Relaxed structures: Mg2CdZnSe4

In Mg2CdZnSe4, a fraction x of the Se atoms was replaced by S. Every composition used one cell of 8 atoms with 4 of these sites, and the atoms and the lattice relaxed.

Mg2CdZnSe4 (Amm2), relaxed in AM05 (VASP):
{"group": "Amm2", "cell": {"a": 4.186, "b": 8.398, "c": 11.82}, "sites": [["Cd", "2a", 0, 0, 0.9983], ["Mg", "4e", 0.5, 0.2483, 0.75], ["Se", "2b", 0.5, 0, 0.1304], ["Se", "2b", 0.5, 0, 0.6179], ["Se", "4d", 0, 0.2379, 0.3765], ["Zn", "2a", 0, 0, 0.5004]]}

Mg2CdZnSe4 (Amm2), relaxed in OFR2 (VASP):
{"group": "Amm2", "cell": {"a": 4.154, "b": 8.347, "c": 11.729}, "sites": [["Cd", "2a", 0, 0, 0.998], ["Mg", "4e", 0.5, 0.248, 0.75], ["Se", "2b", 0.5, 0, 0.1318], ["Se", "2b", 0.5, 0, 0.6187], ["Se", "4d", 0, 0.2374, 0.3756], ["Zn", "2a", 0, 0, 0.5003]]}

Mg2CdZnSe4 (Amm2), relaxed in HSE06 (VASP):
{"group": "Amm2", "cell": {"a": 4.195, "b": 8.414, "c": 11.842}, "sites": [["Cd", "2a", 0, 0, 0.9985], ["Mg", "4e", 0.5, 0.2487, 0.75], ["Se", "2b", 0.5, 0, 0.1314], ["Se", "2b", 0.5, 0, 0.6196], ["Se", "4d", 0, 0.2385, 0.3751], ["Zn", "2a", 0, 0, 0.5003]]}

Mg2CdZnSe3S (Amm2), relaxed in PBEsol (our DFT code):
{"group": "Amm2", "cell": {"a": 4.12, "b": 8.269, "c": 11.634}, "sites": [["Cd", "2a", 0, 0, 0.0044], ["Mg", "4e", 0.5, 0.2437, 0.2465], ["S", "2b", 0.5, 0, 0.1294], ["Se", "2b", 0.5, 0, 0.619], ["Se", "4d", 0, 0.2392, 0.3768], ["Zn", "2a", 0, 0, 0.5006]]}

Mg2CdZnSe3S (Amm2), relaxed in AM05 (VASP):
{"group": "Amm2", "cell": {"a": 4.138, "b": 8.301, "c": 11.68}, "sites": [["Cd", "2a", 0, 0, 0.0045], ["Mg", "4e", 0.5, 0.2436, 0.2465], ["S", "2b", 0.5, 0, 0.1297], ["Se", "2b", 0.5, 0, 0.6191], ["Se", "4d", 0, 0.2392, 0.3766], ["Zn", "2a", 0, 0, 0.5005]]}

Mg2CdZnSe3S (Amm2), relaxed in OFR2 (VASP):
{"group": "Amm2", "cell": {"a": 4.113, "b": 8.252, "c": 11.6}, "sites": [["Cd", "2a", 0, 0, 0.0046], ["Mg", "4e", 0.5, 0.2444, 0.2466], ["S", "2b", 0.5, 0, 0.1315], ["Se", "2b", 0.5, 0, 0.6195], ["Se", "4d", 0, 0.2392, 0.3755], ["Zn", "2a", 0, 0, 0.5002]]}

Mg2CdZnSe3S (Amm2), relaxed in HSE06 (VASP):
{"group": "Amm2", "cell": {"a": 4.149, "b": 8.314, "c": 11.705}, "sites": [["Cd", "2a", 0, 0, 0.0045], ["Mg", "4e", 0.5, 0.2435, 0.2467], ["S", "2b", 0.5, 0, 0.131], ["Se", "2b", 0.5, 0, 0.6206], ["Se", "4d", 0, 0.2397, 0.3751], ["Zn", "2a", 0, 0, 0.5004]]}

Mg2CdZnSe2S2 (Amm2), relaxed in PBEsol (our DFT code):
{"group": "Amm2", "cell": {"a": 4.06, "b": 8.196, "c": 11.477}, "sites": [["Cd", "2a", 0, 0, 0.0044], ["Mg", "4e", 0.5, 0.2477, 0.7427], ["S", "2b", 0.5, 0, 0.132], ["S", "2b", 0.5, 0, 0.618], ["Se", "4d", 0, 0.238, 0.377], ["Zn", "2a", 0, 0, 0.5062]]}

Mg2CdZnSe2S2 (Amm2), relaxed in AM05 (VASP):
{"group": "Amm2", "cell": {"a": 4.077, "b": 8.224, "c": 11.522}, "sites": [["Cd", "2a", 0, 0, 0.0044], ["Mg", "4e", 0.5, 0.248, 0.7428], ["S", "2b", 0.5, 0, 0.1321], ["S", "2b", 0.5, 0, 0.6183], ["Se", "4d", 0, 0.2381, 0.3768], ["Zn", "2a", 0, 0, 0.506]]}

Mg2CdZnSe2S2 (Amm2), relaxed in OFR2 (VASP):
{"group": "Amm2", "cell": {"a": 4.058, "b": 8.173, "c": 11.441}, "sites": [["Cd", "2a", 0, 0, 0.0046], ["Mg", "4e", 0.5, 0.2474, 0.743], ["S", "2b", 0.5, 0, 0.1338], ["S", "2b", 0.5, 0, 0.6187], ["Se", "4d", 0, 0.238, 0.3756], ["Zn", "2a", 0, 0, 0.5057]]}

Mg2CdZnSe2S2 (Amm2), relaxed in HSE06 (VASP):
{"group": "Amm2", "cell": {"a": 4.093, "b": 8.233, "c": 11.553}, "sites": [["Cd", "2a", 0, 0, 0.0047], ["Mg", "4e", 0.5, 0.2483, 0.7431], ["S", "2b", 0.5, 0, 0.1331], ["S", "2b", 0.5, 0, 0.6199], ["Se", "4d", 0, 0.2388, 0.3753], ["Zn", "2a", 0, 0, 0.5057]]}

Mg2CdZnSeS3 (Pm), relaxed in PBEsol (our DFT code):
{"group": "Pm", "cell": {"a": 6.949, "b": 4.014, "c": 6.984, "beta": 109.03}, "sites": [["Cd", "1a", 0.0072, 0, 0.0049], ["Mg", "1b", 0.0005, 0.5, 0.498], ["Mg", "1b", 0.4943, 0.5, 0.0116], ["S", "1a", 0.1392, 0, 0.3851], ["S", "1b", 0.1292, 0.5, 0.8661], ["S", "1b", 0.6195, 0.5, 0.3837], ["Se", "1a", 0.6134, 0, 0.8605], ["Zn", "1a", 0.4966, 0, 0.49]]}

Mg2CdZnSeS3 (Pm), relaxed in AM05 (VASP):
{"group": "Pm", "cell": {"a": 6.974, "b": 4.031, "c": 7.009, "beta": 109.04}, "sites": [["Cd", "1a", 0.0071, 0, 0.0047], ["Mg", "1b", 0.0008, 0.5, 0.4983], ["Mg", "1b", 0.4942, 0.5, 0.0113], ["S", "1a", 0.1389, 0, 0.3854], ["S", "1b", 0.1295, 0.5, 0.8662], ["S", "1b", 0.6197, 0.5, 0.3833], ["Se", "1a", 0.6133, 0, 0.8608], ["Zn", "1a", 0.4965, 0, 0.4901]]}

Mg2CdZnSeS3 (Pm), relaxed in OFR2 (VASP):
{"group": "Pm", "cell": {"a": 6.932, "b": 4.011, "c": 6.966, "beta": 108.98}, "sites": [["Cd", "1a", 0.0068, 0, 0.0054], ["Mg", "1b", 0.0002, 0.5, 0.4973], ["Mg", "1b", 0.4939, 0.5, 0.0111], ["S", "1a", 0.1388, 0, 0.3876], ["S", "1b", 0.1301, 0.5, 0.8642], ["S", "1b", 0.6206, 0.5, 0.3823], ["Se", "1a", 0.6118, 0, 0.8616], ["Zn", "1a", 0.4978, 0, 0.4906]]}

Mg2CdZnSeS3 (Pm), relaxed in HSE06 (VASP):
{"group": "Pm", "cell": {"a": 6.995, "b": 4.045, "c": 7.026, "beta": 109.11}, "sites": [["Cd", "1a", 0.0073, 0, 0.0046], ["Mg", "1b", 0.0008, 0.5, 0.4988], ["Mg", "1b", 0.4942, 0.5, 0.0102], ["S", "1a", 0.1365, 0, 0.3866], ["S", "1b", 0.1307, 0.5, 0.8655], ["S", "1b", 0.621, 0.5, 0.3811], ["Se", "1a", 0.6128, 0, 0.8628], ["Zn", "1a", 0.4965, 0, 0.4905]]}

Mg2CdZnS4 (Amm2), relaxed in AM05 (VASP):
{"group": "Amm2", "cell": {"a": 3.988, "b": 8.009, "c": 11.242}, "sites": [["Cd", "2a", 0, 0, 0.998], ["Mg", "4e", 0.5, 0.2486, 0.75], ["S", "2b", 0.5, 0, 0.1313], ["S", "2b", 0.5, 0, 0.6183], ["S", "4d", 0, 0.2369, 0.376], ["Zn", "2a", 0, 0, 0.5003]]}

Mg2CdZnS4 (Amm2), relaxed in OFR2 (VASP):
{"group": "Amm2", "cell": {"a": 3.966, "b": 7.977, "c": 11.176}, "sites": [["Cd", "2a", 0, 0, 0.9978], ["Mg", "4e", 0.5, 0.2482, 0.75], ["S", "2b", 0.5, 0, 0.133], ["S", "2b", 0.5, 0, 0.6191], ["S", "4d", 0, 0.2365, 0.3749], ["Zn", "2a", 0, 0, 0.5002]]}

Mg2CdZnS4 (Amm2), relaxed in HSE06 (VASP):
{"group": "Amm2", "cell": {"a": 4.001, "b": 8.032, "c": 11.279}, "sites": [["Cd", "2a", 0, 0, 0.9984], ["Mg", "4e", 0.5, 0.249, 0.75], ["S", "2b", 0.5, 0, 0.1325], ["S", "2b", 0.5, 0, 0.62], ["S", "4d", 0, 0.2377, 0.3745], ["Zn", "2a", 0, 0, 0.5001]]}
